Relaxed structures: TiSi

Biaxial strain was applied to TiSi in the (100) plane. Positive strain is tensile. The atoms and the rest of the lattice relaxed, so that the only stress is the imposed one.

TiSi (Pnma), +1% biaxial strain in the (100) plane, relaxed in PBEsol (VASP):
{"group": "Pnma", "cell": {"a": 6.4, "b": 3.657, "c": 5.014}, "sites": [["Si", "4c", 0.0446, 0.25, 0.6453], ["Ti", "4c", 0.1745, 0.25, 0.1292]]}

TiSi (Pnma), +2% biaxial strain in the (100) plane, relaxed in PBEsol (VASP):
{"group": "Pnma", "cell": {"a": 6.348, "b": 3.694, "c": 5.064}, "sites": [["Si", "4c", 0.045, 0.25, 0.6442], ["Ti", "4c", 0.1729, 0.25, 0.1291]]}

TiSi (Pnma), +3% biaxial strain in the (100) plane, relaxed in PBEsol (VASP):
{"group": "Pnma", "cell": {"a": 6.296, "b": 3.73, "c": 5.113}, "sites": [["Si", "4c", 0.0454, 0.25, 0.6432], ["Ti", "4c", 0.1712, 0.25, 0.129]]}

TiSi (Pnma), +3% biaxial strain in the (100) plane, other dimensions held, relaxed in PBEsol (VASP):
{"group": "Pnma", "cell": {"a": 6.455, "b": 3.73, "c": 5.113}, "sites": [["Si", "4c", 0.0447, 0.25, 0.6445], ["Ti", "4c", 0.1738, 0.25, 0.1292]]}
